Crystal record: NaTm4CrO8 (Cmmm)

The starting structure is that of LiLa4CuO8 (Cmmm), with La replaced by Tm, Cu replaced by Cr, and Li replaced by Na.

Method
VASP relaxed the atoms and the lattice in PBE+U, with PBE PAW potentials (O, Na_pv, Cr_pv, Tm_3), a 520 eV cutoff, Gaussian smearing of 0.05 eV, U = 3.7 eV on Cr d and 4×3×3 k-points along the computed cell's own vectors. r2SCAN was run once at that geometry, with no U, from the same starting spins. Its potential for Cr has the 3p shell in the core. The spins are collinear and spin–orbit coupling is left out, so no moment has an orbital part. An atom's moment is the part within a sphere round it, so the atoms' moments needn't add up to the cell's. In a test, such moments on V to Ni lay typically 0.2 to 0.4 μB from measured ordered moments. In a test, a search of spin orders like the one below ended with antiparallel spins for three in four known antiferromagnets, and with parallel ones for seven in eight ferromagnets.

Computing times, on virtual CPUs of a shared Intel Xeon server
Method | k-points | Work | Runs | Total CPU time
PBE+U (VASP) | 4×3×3 | 1 cell of 28 atoms, relaxed | 7 | 3.4 h
r2SCAN (VASP) | 4×3×3 | 1 cell of 28 atoms, fixed geometry | 1 | 67 min
A total includes any relaxation, mostly from another method's geometry, and further runs for band edges, spin states, other properties or references, whose cells and meshes can differ.

A machine-learned potential finds that the relaxed structure, once disturbed, distorts and gains about 228 meV per atom or more. The 4f electrons of Tm are frozen in the core, as in Tm³⁺, so no computed moment includes theirs. By Hund's rules the free ion has 7 μB, from spin and orbit together, and a crystal's field can lower that. The PBE+U formation energy is against the pure elements, each relaxed by the same method but with no U on Cr. It includes the fitted corrections of Wang et al. (2021) that the Materials Project uses: −0.687 eV for each O and −1.999 eV for each Cr. In a test on known compounds, such values lay typically 0.05 eV per atom from measured enthalpies, and over 0.18 in one case of ten. It doesn't show whether the crystal is stable against other compounds.

Structure
The crystal is orthorhombic (Cmmm). Its 28-atom cell in JSON:
{"lattice_angstrom": [[-2.7223, 5.7816, 0.0], [-5.4446, 0.0, -5.4698], [-5.4446, 0.0, 5.4698]], "species": ["O", "O", "O", "O", "O", "O", "O", "O", "O", "O", "O", "O", "O", "O", "O", "O", "Na", "Na", "Cr", "Cr", "Tm", "Tm", "Tm", "Tm", "Tm", "Tm", "Tm", "Tm"], "fractional": [[0.0, 0.7571, 0.9965], [0.6412, 0.5897, 0.5897], [0.3588, 0.9103, 0.9103], [0.38, 0.405, 0.905], [0.62, 0.595, 0.095], [0.0, 0.2429, 0.0035], [0.0, 0.5035, 0.7429], [0.0, 0.4965, 0.2571], [0.0, 0.2571, 0.4965], [0.6412, 0.0897, 0.0897], [0.3588, 0.4103, 0.4103], [0.38, 0.905, 0.405], [0.62, 0.095, 0.595], [0.0, 0.7429, 0.5035], [0.0, 0.0035, 0.2429], [0.0, 0.9965, 0.7571], [0.0, 0.5, 0.0], [0.0, 0.0, 0.5], [0.0, 0.0, 0.0], [0.0, 0.5, 0.5], [0.2674, 0.6832, 0.1832], [0.7326, 0.3168, 0.8168], [0.2709, 0.6823, 0.6823], [0.7291, 0.8177, 0.8177], [0.2674, 0.1832, 0.6832], [0.7326, 0.8168, 0.3168], [0.2709, 0.1823, 0.1823], [0.7291, 0.3177, 0.3177]]}

Spin moments in μB, without the 4f electrons of Tm, in the same order of atoms:
PBE+U: 0.00 0.01 −0.01 0.00 0.00 0.00 0.00 0.00 0.00 −0.01 0.01 0.00 0.00 0.00 0.00 0.00 0.00 0.00 2.82 −2.82 0.00 0.00 0.00 0.00 0.00 0.00 0.00 0.00
r2SCAN: 0.02 0.01 −0.01 0.00 0.00 0.02 −0.02 −0.02 −0.02 −0.01 0.01 0.00 0.00 −0.02 0.02 0.02 0.00 0.00 2.73 −2.73 0.00 0.00 0.00 0.00 0.00 0.00 0.00 0.00

Results
Net spin moment of the 28-atom cell, without the 4f electrons of Tm: PBE+U gives 0.00 μB, r2SCAN gives 0.00 μB
Formation energy: PBE+U gives −3.142 eV/atom
Volume: PBE+U gives 12.30 Å³ per atom

In PBE+U the state given has antiparallel spins that cancel, and a gap at the computed k-points. Its spins started with sizes of 4 μB on Cr. The cell was doubled to hold this order. The crystal was first relaxed from a start with parallel spins, and two other patterns of signs were then tried at that geometry. The lower lay 4 meV per atom of Cr below the first state, so it was relaxed in its turn and is the one given. The first had parallel spins, with a net moment of 6.00 μB for this cell. So small a difference leaves the true order open. The relaxation kept the symmetry of the atoms and their starting spins. Any distortions of under 0.02 Å were then averaged out.